Relaxed structures: InLiH2F2

Hydrostatic pressure was applied to InLiH2F2. The atoms and the lattice relaxed at each pressure.

InLiH2F2 (R3m), unstable to distortion according to a learned potential, relaxed in PBEsol (VASP):
{"group": "R3m", "cell": {"a": 3.875, "c": 15.151}, "sites": [["F", "3a", 0, 0, 0.2471], ["F", "3a", 0, 0, 0.7426], ["H", "3a", 0, 0, 0.5092], ["H", "3a", 0, 0, 0.9946], ["In", "3a", 0, 0, 0.8798], ["Li", "3a", 0, 0, 0.3767]]}

InLiH2F2 (R3m), at 2 GPa, relaxed in PBEsol (VASP):
{"group": "R3m", "cell": {"a": 3.847, "c": 14.82}, "sites": [["F", "3a", 0, 0, 0.2598], ["F", "3a", 0, 0, 0.7538], ["H", "3a", 0, 0, 0.0028], ["H", "3a", 0, 0, 0.4908], ["In", "3a", 0, 0, 0.1199], ["Li", "3a", 0, 0, 0.6229]]}

InLiH2F2 (R3m), at 4 GPa, relaxed in PBEsol (VASP):
{"group": "R3m", "cell": {"a": 3.824, "c": 14.517}, "sites": [["F", "3a", 0, 0, 0.2452], ["F", "3a", 0, 0, 0.7379], ["H", "3a", 0, 0, 0.5093], ["H", "3a", 0, 0, 0.9998], ["In", "3a", 0, 0, 0.8804], ["Li", "3a", 0, 0, 0.3774]]}

InLiH2F2 (R3m), at 6 GPa, relaxed in PBEsol (VASP):
{"group": "R3m", "cell": {"a": 3.806, "c": 14.229}, "sites": [["F", "3a", 0, 0, 0.2643], ["F", "3a", 0, 0, 0.7559], ["H", "3a", 0, 0, 0.4903], ["H", "3a", 0, 0, 0.9977], ["In", "3a", 0, 0, 0.1193], ["Li", "3a", 0, 0, 0.6224]]}

InLiH2F2 (R3m), at 8 GPa, relaxed in PBEsol (VASP):
{"group": "R3m", "cell": {"a": 3.793, "c": 13.947}, "sites": [["F", "3a", 0, 0, 0.2427], ["F", "3a", 0, 0, 0.7334], ["H", "3a", 0, 0, 0.0049], ["H", "3a", 0, 0, 0.5102], ["In", "3a", 0, 0, 0.8811], ["Li", "3a", 0, 0, 0.3778]]}
